Relaxed structures: MoB

In MoB, one Mo atom in 14 was replaced by Mg, Zr or Ru. All runs used one cell of 28 atoms, in which the atoms and the lattice relaxed.

MoB (C2/c), relaxed in r2SCAN+SOC:
{"group": "C2/c", "cell": {"a": 3.148, "b": 8.488, "c": 3.083, "beta": 90.02}, "sites": [["B", "4e", 0, 0.4401, 0.25], ["Mo", "4e", 0, 0.1445, 0.25]]}

Mg substituting for Mo in MoB (C2/c), 1 in 14, relaxed in r2SCAN:
28
Lattice="-6.3307 0 3.0743 -4.7482 4.2427 -3.0747 -4.7482 -4.2427 -3.0747" pbc="T T T"
Mo -9.507 -1.221 -3.84
Mo -6.33 -1.222 -3.837
B -11.079 0.492 -3.844
B -7.908 0.491 -3.847
Mo -7.92 -3.023 -2.297
Mo -4.758 -3.021 -2.284
B -14.244 -0.496 -2.306
B -11.071 -0.526 -2.304
B -7.918 -0.517 -2.307
B -4.757 -0.491 -2.314
Mo -12.652 1.221 -2.328
Mo -9.489 1.22 -2.316
Mo -6.332 1.206 -2.305
B -6.339 3.716 -2.309
B -9.502 -3.752 -0.766
Mo -9.499 -1.204 -0.75
Mo -6.331 -1.235 -0.769
Mo -3.163 -1.204 -0.788
B -11.094 0.51 -0.775
B -7.901 0.501 -0.768
B -4.761 0.501 -0.77
B -1.567 0.51 -0.763
Mo -11.08 3.02 -0.775
Mo -7.903 3.021 -0.773
B -7.905 -0.491 0.777
B -4.744 -0.517 0.769
Mo -6.33 1.206 0.768
Mg -9.496 1.306 0.768

Mg substituting for Mo in MoB (C2/c), 1 in 14, relaxed in PBEsol:
28
Lattice="-6.3019 0 3.0622 -4.7267 4.2227 -3.0628 -4.7267 -4.2227 -3.0628" pbc="T T T"
Mo -9.463 -1.218 -3.825
Mo -6.302 -1.218 -3.823
B -11.029 0.493 -3.829
B -7.872 0.492 -3.831
Mo -7.885 -3.008 -2.287
Mo -4.736 -3.005 -2.275
B -14.18 -0.49 -2.298
B -11.022 -0.527 -2.296
B -7.882 -0.518 -2.298
B -4.737 -0.495 -2.305
Mo -12.595 1.218 -2.32
Mo -9.446 1.215 -2.308
Mo -6.305 1.204 -2.295
B -6.309 3.695 -2.299
B -9.459 -3.731 -0.763
Mo -6.302 -1.231 -0.766
Mo -3.148 -1.2 -0.784
B -11.045 0.511 -0.774
B -7.865 0.502 -0.765
B -4.739 0.502 -0.767
B -1.559 0.511 -0.758
Mo -11.029 3.004 -0.772
Mo -7.868 3.005 -0.77
Mo -9.456 -1.2 -0.748
B -7.867 -0.495 0.773
B -4.723 -0.518 0.766
Mo -6.299 1.204 0.763
Mg -9.453 1.298 0.765

Mg substituting for Mo in MoB (C2/c), 1 in 14, relaxed in r2SCAN+SOC:
28
Lattice="-6.3315 0 3.0731 -4.7488 4.2434 -3.0736 -4.7488 -4.2434 -3.0736" pbc="T T T"
Mo -9.509 -1.221 -3.838
Mo -6.331 -1.223 -3.836
B -11.08 0.492 -3.842
B -7.909 0.49 -3.845
Mo -7.921 -3.023 -2.296
Mo -4.759 -3.022 -2.283
B -14.246 -0.496 -2.306
B -11.072 -0.526 -2.303
B -7.919 -0.517 -2.306
B -4.757 -0.491 -2.313
Mo -12.653 1.222 -2.327
Mo -9.491 1.22 -2.315
Mo -6.333 1.206 -2.304
B -6.34 3.717 -2.308
B -9.503 -3.753 -0.766
Mo -6.332 -1.236 -0.769
Mo -3.163 -1.204 -0.787
B -11.096 0.51 -0.775
B -7.902 0.501 -0.767
B -4.761 0.501 -0.77
B -1.567 0.51 -0.763
Mo -11.081 3.021 -0.775
Mo -7.903 3.022 -0.773
Mo -9.5 -1.204 -0.75
B -7.906 -0.491 0.776
B -4.744 -0.517 0.769
Mo -6.33 1.206 0.767
Mg -9.497 1.306 0.768

Mg substituting for Mo in MoB (C2/c), 1 in 14, relaxed in HSE06:
28
Lattice="-6.2948 0 3.0651 -4.721 4.2176 -3.065 -4.721 -4.2176 -3.065" pbc="T T T"
Mo -9.453 -1.214 -3.828
Mo -6.295 -1.215 -3.823
B -11.016 0.49 -3.831
B -7.862 0.489 -3.835
Mo -7.874 -3.003 -2.285
Mo -4.733 -3.002 -2.273
B -14.163 -0.496 -2.299
B -11.007 -0.528 -2.296
B -7.875 -0.516 -2.302
B -4.731 -0.492 -2.308
Mo -12.577 1.215 -2.324
Mo -9.436 1.215 -2.312
Mo -6.295 1.198 -2.299
B -6.304 3.69 -2.301
B -9.448 -3.728 -0.762
Mo -6.295 -1.227 -0.766
Mo -3.146 -1.198 -0.785
B -11.034 0.51 -0.773
B -7.856 0.502 -0.767
B -4.734 0.502 -0.765
B -1.556 0.51 -0.759
Mo -11.015 3.002 -0.774
Mo -7.857 3.004 -0.77
Mo -9.444 -1.198 -0.747
B -7.859 -0.492 0.775
B -4.714 -0.516 0.769
Mo -6.294 1.198 0.767
Mg -9.442 1.299 0.766

Zr substituting for Mo in MoB (C2/c), 1 in 14, relaxed in r2SCAN:
28
Lattice="-6.3472 0 3.0917 -4.7607 4.2709 -3.0923 -4.7607 -4.2709 -3.0923" pbc="T T T"
Mo -9.538 -1.219 -3.858
Mo -6.344 -1.219 -3.862
B -11.108 0.514 -3.866
B -7.932 0.516 -3.86
Mo -7.934 -3.043 -2.293
Mo -4.764 -3.031 -2.307
B -14.282 -0.452 -2.32
B -11.111 -0.517 -2.319
B -7.942 -0.521 -2.326
B -4.785 -0.53 -2.318
Mo -12.691 1.24 -2.332
Mo -9.522 1.228 -2.346
Mo -6.36 1.22 -2.307
B -6.345 3.754 -2.32
B -9.523 -3.755 -0.779
Mo -6.347 -1.256 -0.773
Mo -9.528 -1.23 -0.773
Mo -3.167 -1.23 -0.773
B -11.139 0.498 -0.794
B -7.907 0.482 -0.792
B -4.788 0.482 -0.755
B -1.556 0.498 -0.753
Mo -11.111 3.052 -0.777
Mo -7.918 3.051 -0.781
B -7.909 -0.53 0.771
B -4.752 -0.521 0.779
Mo -6.335 1.22 0.761
Zr -9.521 1.296 0.772

Zr substituting for Mo in MoB (C2/c), 1 in 14, relaxed in PBEsol:
28
Lattice="-6.3155 0 3.0775 -4.7369 4.2516 -3.0782 -4.7369 -4.2516 -3.0782" pbc="T T T"
Mo -9.489 -1.217 -3.841
Mo -6.312 -1.216 -3.844
B -11.053 0.514 -3.848
B -7.892 0.516 -3.843
Mo -7.895 -3.028 -2.284
Mo -4.74 -3.016 -2.296
B -14.21 -0.452 -2.309
B -11.055 -0.517 -2.309
B -7.901 -0.522 -2.315
B -4.76 -0.528 -2.307
Mo -12.628 1.236 -2.322
Mo -9.473 1.224 -2.334
Mo -6.327 1.217 -2.296
B -6.313 3.734 -2.309
B -9.476 -3.736 -0.775
Mo -6.316 -1.251 -0.77
Mo -9.48 -1.226 -0.77
Mo -3.151 -1.226 -0.77
B -11.081 0.499 -0.79
B -7.869 0.483 -0.788
B -4.762 0.483 -0.752
B -1.55 0.499 -0.75
Mo -11.056 3.036 -0.774
Mo -7.879 3.035 -0.777
B -7.872 -0.528 0.768
B -4.73 -0.522 0.775
Mo -6.305 1.217 0.757
Zr -9.473 1.29 0.769

Zr substituting for Mo in MoB (C2/c), 1 in 14, relaxed in r2SCAN+SOC:
28
Lattice="-6.3476 0 3.0907 -4.761 4.2717 -3.0913 -4.761 -4.2717 -3.0913" pbc="T T T"
Mo -9.538 -1.22 -3.857
Mo -6.345 -1.219 -3.861
B -11.109 0.514 -3.864
B -7.933 0.516 -3.859
Mo -7.934 -3.044 -2.292
Mo -4.765 -3.032 -2.305
B -14.283 -0.452 -2.319
B -11.111 -0.517 -2.319
B -7.943 -0.521 -2.325
B -4.786 -0.529 -2.317
Mo -12.692 1.24 -2.332
Mo -9.522 1.228 -2.346
Mo -6.36 1.221 -2.306
B -6.345 3.755 -2.319
B -9.524 -3.756 -0.778
Mo -6.348 -1.256 -0.773
Mo -9.528 -1.229 -0.773
Mo -3.168 -1.229 -0.773
B -11.139 0.498 -0.793
B -7.908 0.482 -0.792
B -4.788 0.482 -0.754
B -1.556 0.498 -0.753
Mo -11.112 3.053 -0.777
Mo -7.918 3.051 -0.78
B -7.91 -0.529 0.771
B -4.753 -0.521 0.779
Mo -6.335 1.221 0.76
Zr -9.522 1.296 0.772

Zr substituting for Mo in MoB (C2/c), 1 in 14, relaxed in HSE06:
28
Lattice="-6.3129 0 3.0846 -4.7345 4.2411 -3.0842 -4.7345 -4.2411 -3.0842" pbc="T T T"
Mo -6.309 -1.211 -3.853
B -11.047 0.511 -3.855
Mo -9.484 -1.213 -3.849
B -7.888 0.516 -3.85
Mo -7.888 -3.02 -2.281
Mo -4.741 -3.007 -2.298
B -14.204 -0.451 -2.313
B -11.05 -0.519 -2.312
B -7.902 -0.521 -2.32
B -4.76 -0.53 -2.312
Mo -12.619 1.234 -2.328
Mo -9.472 1.221 -2.345
Mo -6.326 1.211 -2.3
B -6.31 3.722 -2.314
B -9.472 -3.725 -0.776
Mo -9.475 -1.221 -0.768
Mo -6.313 -1.249 -0.771
Mo -3.151 -1.221 -0.774
B -11.079 0.5 -0.791
B -7.865 0.485 -0.79
B -4.761 0.485 -0.752
B -1.546 0.5 -0.751
Mo -11.051 3.03 -0.773
Mo -7.876 3.028 -0.777
B -7.866 -0.53 0.77
B -4.724 -0.521 0.778
Mo -6.299 1.211 0.758
Zr -9.469 1.288 0.771

Ru substituting for Mo in MoB (C2/c), 1 in 14, relaxed in r2SCAN:
28
Lattice="-6.2747 0 3.0773 -4.7055 4.2529 -3.0763 -4.7055 -4.2529 -3.0763" pbc="T T T"
Mo -6.273 -1.216 -3.851
Mo -9.405 -1.216 -3.841
B -10.98 0.513 -3.845
B -7.844 0.516 -3.849
Mo -7.845 -3.01 -2.323
Mo -4.712 -3.02 -2.308
B -14.117 -0.491 -2.306
B -10.975 -0.504 -2.315
B -7.839 -0.495 -2.309
B -4.707 -0.535 -2.317
Mo -12.542 1.233 -2.305
Mo -9.409 1.243 -2.29
Mo -6.27 1.236 -2.315
B -6.279 3.749 -2.299
B -9.41 -3.737 -0.765
Mo -9.407 -1.239 -0.796
Mo -6.274 -1.213 -0.769
B -10.974 0.5 -0.769
B -7.848 0.514 -0.767
B -4.7 0.514 -0.77
B -1.575 0.5 -0.768
Mo -10.981 3.037 -0.763
Mo -7.849 3.037 -0.773
Mo -3.142 -1.239 -0.741
B -7.842 -0.535 0.78
B -4.71 -0.495 0.772
Ru -9.412 1.118 0.77
Mo -6.279 1.236 0.777

Ru substituting for Mo in MoB (C2/c), 1 in 14, relaxed in PBEsol:
28
Lattice="-6.2466 0 3.0642 -4.6847 4.2331 -3.0637 -4.6847 -4.2331 -3.0637" pbc="T T T"
Mo -9.364 -1.215 -3.827
Mo -6.246 -1.213 -3.835
B -10.931 0.511 -3.829
B -7.809 0.514 -3.834
Mo -7.811 -2.996 -2.31
Mo -4.691 -3.004 -2.297
B -14.055 -0.494 -2.297
B -10.926 -0.505 -2.305
B -7.805 -0.497 -2.3
B -4.686 -0.532 -2.307
Mo -12.487 1.229 -2.298
Mo -9.367 1.237 -2.285
Mo -6.245 1.232 -2.304
B -6.251 3.728 -2.29
B -9.369 -3.719 -0.761
Mo -9.366 -1.234 -0.79
Mo -6.246 -1.209 -0.766
B -10.926 0.502 -0.766
B -7.814 0.515 -0.763
B -4.679 0.515 -0.768
B -1.567 0.502 -0.765
Mo -10.932 3.02 -0.76
Mo -7.814 3.018 -0.768
Mo -3.127 -1.234 -0.741
B -7.807 -0.532 0.776
B -4.688 -0.497 0.768
Ru -9.37 1.124 0.766
Mo -6.247 1.232 0.773

Ru substituting for Mo in MoB (C2/c), 1 in 14, relaxed in r2SCAN+SOC:
28
Lattice="-6.2744 0 3.0779 -4.7053 4.2518 -3.0769 -4.7053 -4.2518 -3.0769" pbc="T T T"
Mo -6.274 -1.216 -3.852
Mo -9.404 -1.216 -3.842
B -10.979 0.513 -3.846
B -7.844 0.516 -3.849
Mo -7.845 -3.009 -2.324
Mo -4.711 -3.018 -2.308
B -14.117 -0.491 -2.307
B -10.974 -0.504 -2.315
B -7.838 -0.495 -2.309
B -4.707 -0.535 -2.318
Mo -12.542 1.234 -2.306
Mo -9.408 1.243 -2.291
Mo -6.27 1.236 -2.315
B -6.279 3.748 -2.299
B -9.41 -3.736 -0.765
Mo -9.407 -1.239 -0.797
Mo -6.274 -1.213 -0.769
B -10.974 0.499 -0.77
B -7.848 0.514 -0.767
B -4.7 0.514 -0.77
B -1.574 0.499 -0.768
Mo -10.98 3.035 -0.762
Mo -7.849 3.036 -0.772
Mo -3.142 -1.239 -0.741
B -7.841 -0.535 0.78
B -4.71 -0.495 0.772
Ru -9.411 1.116 0.77
Mo -6.278 1.236 0.778

Ru substituting for Mo in MoB (C2/c), 1 in 14, relaxed in HSE06:
28
Lattice="-6.2352 0 3.0682 -4.6753 4.2298 -3.0659 -4.6753 -4.2298 -3.0659" pbc="T T T"
Mo -9.344 -1.207 -3.824
Mo -6.234 -1.21 -3.836
B -10.91 0.518 -3.831
B -7.794 0.518 -3.835
Mo -7.793 -2.988 -2.316
Mo -4.681 -3.004 -2.304
B -14.027 -0.488 -2.297
B -10.906 -0.503 -2.308
B -7.787 -0.49 -2.302
B -4.675 -0.543 -2.311
Mo -12.463 1.226 -2.292
Mo -9.351 1.242 -2.281
Mo -6.224 1.231 -2.312
B -6.238 3.727 -2.288
B -9.35 -3.712 -0.762
Mo -9.346 -1.236 -0.806
Mo -6.234 -1.201 -0.765
B -10.903 0.495 -0.767
B -7.8 0.517 -0.767
B -4.669 0.517 -0.764
B -1.566 0.495 -0.764
Mo -10.91 3.019 -0.76
Mo -7.8 3.023 -0.773
Mo -3.123 -1.236 -0.725
B -7.794 -0.543 0.78
B -4.682 -0.49 0.771
Ru -9.352 1.095 0.769
Mo -6.245 1.231 0.781
